Tetragonal Pt4GeSi from first principles

This crystal was derived from Ni4GeSi (P4mm) by replacing Ni by Pt.

r2SCAN: meta-GGA DFT, gave the structure
HSE06: hybrid DFT, relaxed for itself

Computing times, on virtual CPUs of a shared AMD EPYC server
Method | k-points | One run
r2SCAN | 10×10×6 | 68 s on 1 CPU
r2SCAN+rVV10 | 10×10×6 | 44 s on 1 CPU
HSE06 | 8×8×5 | 78 s on 4 CPUs
One run is the wall time to compute the 6-atom cell from scratch, at fixed geometry with those k-points, plus any analysis of its bands, orbitals and charges, which differs between methods.

A machine-learned potential finds that this structure, once disturbed, distorts and gains at least 31 meV per atom. The plasma energy is the unscreened one, from the bands' slopes on the Fermi surface, which was sampled on a fine grid of its own, and not on the k-mesh. It is not the plasmon's energy, which is shifted by transitions between bands. Among metals that have been measured, Drude fits to optical data mostly come within 10% of such values for simple and noble metals. They are up to about 40% lower for transition metals and their compounds, and lower still for strongly correlated ones. The mean over directions is a root mean square. Spin-orbit coupling can matter with Pt: in tests on metals with 5d elements, it lowered the plasma energy by 5% typically and 17% at most. The product ρλ of resistivity and mean free path follows from the Fermi surface alone, which was sampled on a fine grid of its own, and not on the k-mesh. It assumes one mean free path λ for all electrons, and gives neither ρ nor λ by itself. The smaller it is, the less resistivity a thin film's or wire's surfaces add. As a guide to real films it is rough: among metals that have been measured, fits to resistivity against thickness match it for some, and are larger for most, at times tenfold. The mean over directions is a harmonic one, and can be far from the value in any one direction: here the values in the basal plane and along c differ by a factor of up to 1.7. Spin-orbit coupling can matter with Pt: in tests on W and Pt, it raised ρλ by 10 to 25%. HSE06 tends to make a metal's bands too wide and its moments too large, so a GGA is often nearer to measurement.

The crystal is tetragonal (P4mm). Its primitive cell in POSCAR format:
Pt4GeSi
1.0
3.8296 0 0
0 3.8296 0
0 0 6.3319
Si Pt Ge
1 4 1
Direct
0.5 0.5 0.9046
0 0 0.0195
0.5 0.5 0.2627
0.5 0 0.6616
0 0.5 0.6616
0 0 0.3921

Property | r2SCAN | HSE06
Formation energy (eV/atom) | −0.454 | −0.611
Volume per atom (Å³) | 15.48 | 15.34
Drude plasma energy (mean over directions), in eV | 3.06 | n/a
Resistivity times mean free path, ρλ (mean over directions), in 10⁻¹⁶ Ω m² | 30.7 | n/a

It has no band gap in r2SCAN. It has none in HSE06 either.

At 0 K, PBEsol in a DFT program finds a vibration that is very soft or unstable.